CdSnSTe (P3m1)

This crystal was derived from CdHgSTe (P3m1; itself made from CdTe by substitution) by replacing Hg by Sn.

The geometry is from PBEsol (GPAW, 550 eV cutoff) under symmetry constraints. Single-point runs followed with r2SCAN (VASP). Values from the machine-learned potential PET-MAD-S 1.6 follow a separate relaxation.

Computing times, on virtual CPUs of a shared server
Method | k-points | One run
PBEsol (GPAW) | 9×9×5 | 2.6 min on 2 CPUs
r2SCAN (VASP) | 9×9×5 | not given
PET-MAD-S 1.6 | n/a | under 1 s on 1 CPU
One run is the wall time to compute the 4-atom cell from scratch, at fixed geometry with those k-points, plus any analysis of its bands, orbitals and charges, which differs between methods.

The cell's proportions changed by 27% as it relaxed. A machine-learned potential finds that this structure, once disturbed, distorts and gains at least 36 meV per atom. Spin-orbit coupling is left out of the properties listed below, though the crystal holds Te. The formation energy's elemental references include the S8 molecule. In PBEsol, the valence edge lies off the points of symmetry and was only roughly located, which at times puts the hole mass 10% or more off.

data_CdSnSTe
_symmetry_space_group_name_H-M 'P3m1'
_symmetry_Int_Tables_number 156
_cell_length_a 4.147
_cell_length_b 4.147
_cell_length_c 8.645
_cell_angle_alpha 90
_cell_angle_beta 90
_cell_angle_gamma 120
loop_
_atom_site_label
_atom_site_fract_x
_atom_site_fract_y
_atom_site_fract_z
S1 0.3333 0.6667 0.4103
Cd1 0.6667 0.3333 0.4846
Te1 0.6667 0.3333 0.8289
Sn1 0.3333 0.6667 0.0262

Cd has 3 S at 2.48 and 1 Te at 2.98 Å; Sn has 3 Te at 2.94 Å.

Property | PBEsol | PET-MAD-S 1.6 | r2SCAN
Band gap (eV) | 0.42 | n/a | 0.68
Formation energy (eV/atom) | −0.270 | −0.398 | n/a
Volume per atom (Å³) | 32.19 | 34.59 | n/a
Harmonic-mean electron mass (m_e) | 0.384 | n/a | 0.411
Harmonic-mean hole mass (m_e) | 0.36 | n/a | 0.38

In PBEsol the gap is indirect; the valence edge is mainly S p and Te p.

At 0 K, PET-MAD-S 1.6 finds almost no stiffness against one strain.